Tetragonal Cs2Co2Zn4O7 from first principles

The starting structure is that of K2Zn6O7 (P42nm), with the Zn on one of its sites replaced by Co, and K replaced by Cs.

Method
VASP relaxed the atoms and the lattice in PBE+U, with PBE PAW potentials (O, Co, Zn, Cs_sv), a 520 eV cutoff, Gaussian smearing of 0.05 eV, U = 3.32 eV on Co d and 2×2×7 k-points along the computed cell's own vectors. r2SCAN was run once at that geometry, with no U, from the same starting spins. The spins are collinear and spin–orbit coupling is left out, so no moment has an orbital part. An atom's moment is the part within a sphere round it, so the atoms' moments needn't add up to the cell's. In a test, such moments on V to Ni lay typically 0.2 to 0.4 μB from measured ordered moments. In a test, a search of spin orders like the one below ended with antiparallel spins for three in four known antiferromagnets, and with parallel ones for seven in eight ferromagnets.

Computing times, on virtual CPUs of a shared Intel Xeon server
Method | k-points | Work | Runs | Total CPU time
PBE+U (VASP) | 2×2×7 | 1 cell of 30 atoms, relaxed | 6 | 6 h
r2SCAN (VASP) | 2×2×7 | 1 cell of 30 atoms, fixed geometry | 1 | 2 h
A total includes any relaxation, mostly from another method's geometry, and further runs for band edges, spin states, other properties or references, whose cells and meshes can differ.

A machine-learned potential finds that the relaxed structure, once disturbed, distorts and gains about 18 meV per atom or more. The PBE+U formation energy is against the pure elements, each relaxed by the same method but with no U on Co. It includes the fitted corrections of Wang et al. (2021) that the Materials Project uses: −0.687 eV for each O and −1.638 eV for each Co. In a test on known compounds, such values lay typically 0.05 eV per atom from measured enthalpies, and over 0.18 in one case of ten. It doesn't show whether the crystal is stable against other compounds.

Results
Net spin moment of the 30-atom cell: PBE+U gives 0.00 μB, r2SCAN gives 0.00 μB
Formation energy: PBE+U gives −1.513 eV/atom
Volume: PBE+U gives 14.59 Å³ per atom

In PBE+U the state given has antiparallel spins that cancel, and a gap at the computed k-points. Its spins started with sizes of 4 μB on Co. The crystal was first relaxed from a start with parallel spins, and two other patterns of signs were then tried at that geometry. The lower lay 51 meV per atom of Co below the first state, so it was relaxed in its turn and is the one given. The first had parallel spins, with a net moment of 12.00 μB for this cell. An order that wasn't tried may lie lower. The relaxation kept the symmetry of the atoms and their starting spins. Any distortions of under 0.02 Å were then averaged out. The crystal started in the space group P42nm and ended in P42/mnm. That change may belong to this one state at 0 K, and need not be seen in a sample.

Structure
The crystal is tetragonal (P42/mnm). Its 30-atom cell in JSON:
{"lattice_angstrom": [[11.1649, 0.0, 0.0], [0.0, 11.1649, 0.0], [0.0, 0.0, 3.5113]], "species": ["O", "O", "O", "O", "O", "O", "O", "O", "O", "O", "O", "O", "O", "O", "Co", "Co", "Co", "Co", "Zn", "Zn", "Zn", "Zn", "Zn", "Zn", "Zn", "Zn", "Cs", "Cs", "Cs", "Cs"], "fractional": [[0.0015, 0.3219, 0.5009], [0.1781, 0.5015, 0.0009], [0.3219, 0.0015, 0.5009], [0.8219, 0.4985, 0.0009], [0.6815, 0.3185, 0.5009], [0.5, 0.5, 0.0009], [0.1815, 0.1815, 0.0009], [0.3185, 0.6815, 0.5009], [0.8185, 0.8185, 0.0009], [0.9985, 0.6781, 0.5009], [0.4985, 0.8219, 0.0009], [0.0, 0.0, 0.5009], [0.6781, 0.9985, 0.5009], [0.5015, 0.1781, 0.0009], [0.8797, 0.8797, 0.5009], [0.6203, 0.3797, 0.0009], [0.1203, 0.1203, 0.5009], [0.3797, 0.6203, 0.0009], [0.5837, 0.1512, 0.5009], [0.0837, 0.3488, 0.0009], [0.1512, 0.5837, 0.5009], [0.9163, 0.6512, 0.0009], [0.3488, 0.0837, 0.0009], [0.4163, 0.8488, 0.5009], [0.6512, 0.9163, 0.0009], [0.8488, 0.4163, 0.5009], [0.3517, 0.3517, 0.5009], [0.8517, 0.1483, 0.0009], [0.6483, 0.6483, 0.5009], [0.1483, 0.8517, 0.0009]]}

Spin moments in μB, in the same order of atoms:
PBE+U: −0.02 −0.02 −0.02 0.02 0.09 0.00 −0.09 −0.09 0.09 0.02 −0.02 0.00 0.02 0.02 2.64 2.64 −2.64 −2.64 0.00 0.00 0.00 0.00 0.00 0.00 0.00 0.00 0.00 0.00 0.00 0.00
r2SCAN: −0.02 −0.02 −0.02 0.02 0.12 0.00 −0.12 −0.12 0.12 0.02 −0.02 0.00 0.02 0.02 2.56 2.56 −2.56 −2.56 0.00 0.00 0.00 0.00 0.00 0.00 0.00 0.00 0.00 0.00 0.00 0.00